Relaxed structures: Cu2Sb

Films of Cu2Sb with (001) faces were cut to different thicknesses. Each has the bulk's composition, and bare surfaces. The in-plane lattice was held at the bulk's, and all atoms relaxed.

The (001) surface of Cu2Sb (P4/nmm), 6.2 Å film, relaxed in PBE (VASP):
6
Lattice="4.0327 0 0 0 4.0327 0 0 0 16.7019" pbc="T T F"
Sb 2.016 0 6.349
Cu 0 2.016 6.846
Cu 0 0 8.351
Cu 2.016 2.016 8.351
Cu 2.016 0 9.856
Sb 0 2.016 10.353

The (001) surface of Cu2Sb (P4/nmm), 18.5 Å film, relaxed in PBE (VASP):
18
Lattice="4.0327 0 0 0 4.0327 0 0 0 29.0062" pbc="T T F"
Sb 2.016 0 6.414
Cu 0 2.016 6.8
Cu 0 0 8.342
Cu 2.016 2.016 8.342
Cu 2.016 0 9.931
Sb 0 2.016 10.219
Sb 2.016 0 12.645
Cu 0 2.016 12.874
Cu 0 0 14.503
Cu 2.016 2.016 14.503
Cu 2.016 0 16.132
Sb 0 2.016 16.361
Sb 2.016 0 18.787
Cu 0 2.016 19.075
Cu 0 0 20.665
Cu 2.016 2.016 20.665
Cu 2.016 0 22.207
Sb 0 2.016 22.592
